Relaxed structures: LiNbO2

A uniaxial stress strained LiNbO2 along [11-20]. Positive strain is tensile. The atoms and the rest of the lattice relaxed, so that the only stress is the imposed one.

LiNbO2 (P63/mmc), relaxed in optPBE-vdW (VASP):
{"group": "P6_3/mmc", "cell": {"a": 2.925, "c": 10.517}, "sites": [["Li", "2a", 0, 0, 0], ["Nb", "2c", "1/3", "2/3", 0.25], ["O", "4f", "1/3", "2/3", 0.6229]]}

LiNbO2 (P63/mmc), relaxed in LDA (Quantum ESPRESSO):
{"group": "P6_3/mmc", "cell": {"a": 2.871, "c": 10.227}, "sites": [["Li", "2a", 0, 0, 0], ["Nb", "2c", "1/3", "2/3", 0.25], ["O", "4f", "1/3", "2/3", 0.6221]]}

LiNbO2 (P63/mmc), +1% uniaxial strain along [11-20], relaxed in r2SCAN (VASP):
{"group": "Cmcm", "cell": {"a": 2.932, "b": 5.015, "c": 10.405}, "sites": [["Li", "4a", 0, 0, 0], ["Nb", "4c", 0, 0.3349, 0.75], ["O", "8f", 0, 0.3316, 0.123]]}

LiNbO2 (P63/mmc), +1% uniaxial strain along [11-20], relaxed in PBEsol (VASP):
{"group": "Cmcm", "cell": {"a": 2.92, "b": 4.995, "c": 10.376}, "sites": [["Li", "4a", 0, 0, 0], ["Nb", "4c", 0, 0.3347, 0.75], ["O", "8f", 0, 0.3317, 0.1235]]}

LiNbO2 (P63/mmc), +1% uniaxial strain along [11-20], relaxed in optPBE-vdW (VASP):
{"group": "Cmcm", "cell": {"a": 2.954, "b": 5.053, "c": 10.505}, "sites": [["Li", "4a", 0, 0, 0], ["Nb", "4c", 0, 0.3351, 0.75], ["O", "8f", 0, 0.3314, 0.1231]]}

LiNbO2 (P63/mmc), +2% uniaxial strain along [11-20], relaxed in r2SCAN (VASP):
{"group": "Cmcm", "cell": {"a": 2.961, "b": 5.002, "c": 10.393}, "sites": [["Li", "4a", 0, 0, 0], ["Nb", "4c", 0, 0.3364, 0.75], ["O", "8f", 0, 0.33, 0.1232]]}

LiNbO2 (P63/mmc), +2% uniaxial strain along [11-20], relaxed in PBEsol (VASP):
{"group": "Cmcm", "cell": {"a": 2.949, "b": 4.983, "c": 10.364}, "sites": [["Li", "4a", 0, 0, 0], ["Nb", "4c", 0, 0.3362, 0.75], ["O", "8f", 0, 0.33, 0.1237]]}

LiNbO2 (P63/mmc), +2% uniaxial strain along [11-20], relaxed in optPBE-vdW (VASP):
{"group": "Cmcm", "cell": {"a": 2.983, "b": 5.04, "c": 10.494}, "sites": [["Li", "4a", 0, 0, 0], ["Nb", "4c", 0, 0.3368, 0.75], ["O", "8f", 0, 0.3296, 0.1232]]}

LiNbO2 (P63/mmc), +3% uniaxial strain along [11-20], relaxed in r2SCAN (VASP):
{"group": "Cmcm", "cell": {"a": 2.99, "b": 4.99, "c": 10.384}, "sites": [["Li", "4a", 0, 0, 0], ["Nb", "4c", 0, 0.3381, 0.75], ["O", "8f", 0, 0.3282, 0.1233]]}

LiNbO2 (P63/mmc), +3% uniaxial strain along [11-20], relaxed in PBEsol (VASP):
{"group": "Cmcm", "cell": {"a": 2.978, "b": 4.971, "c": 10.353}, "sites": [["Li", "4a", 0, 0, 0], ["Nb", "4c", 0, 0.3374, 0.75], ["O", "8f", 0, 0.3286, 0.1238]]}

LiNbO2 (P63/mmc), +3% uniaxial strain along [11-20], relaxed in optPBE-vdW (VASP):
{"group": "Cmcm", "cell": {"a": 3.012, "b": 5.028, "c": 10.484}, "sites": [["Li", "4a", 0, 0, 0], ["Nb", "4c", 0, 0.3385, 0.75], ["O", "8f", 0, 0.3278, 0.1234]]}

LiNbO2 (P63/mmc), +3% uniaxial strain along [11-20], relaxed in LDA (Quantum ESPRESSO):
{"group": "Cmcm", "cell": {"a": 2.957, "b": 4.935, "c": 10.189}, "sites": [["Li", "4a", 0, 0, 0], ["Nb", "4c", 0, 0.3374, 0.75], ["O", "8f", 0, 0.3284, 0.1226]]}

LiNbO2 (P63/mmc), +3% uniaxial strain along [11-20], other dimensions held, relaxed in r2SCAN (VASP):
{"group": "Cmcm", "cell": {"a": 2.99, "b": 5.028, "c": 10.417}, "sites": [["Li", "4a", 0, 0, 0], ["Nb", "4c", 0, 0.338, 0.75], ["O", "8f", 0, 0.3285, 0.1238]]}

LiNbO2 (P63/mmc), +3% uniaxial strain along [11-20], other dimensions held, relaxed in PBEsol (VASP):
{"group": "Cmcm", "cell": {"a": 2.978, "b": 5.008, "c": 10.389}, "sites": [["Li", "4a", 0, 0, 0], ["Nb", "4c", 0, 0.3373, 0.75], ["O", "8f", 0, 0.3289, 0.1244]]}

LiNbO2 (P63/mmc), +3% uniaxial strain along [11-20], other dimensions held, relaxed in optPBE-vdW (VASP):
{"group": "Cmcm", "cell": {"a": 3.012, "b": 5.066, "c": 10.517}, "sites": [["Li", "4a", 0, 0, 0], ["Nb", "4c", 0, 0.3382, 0.75], ["O", "8f", 0, 0.3283, 0.1239]]}
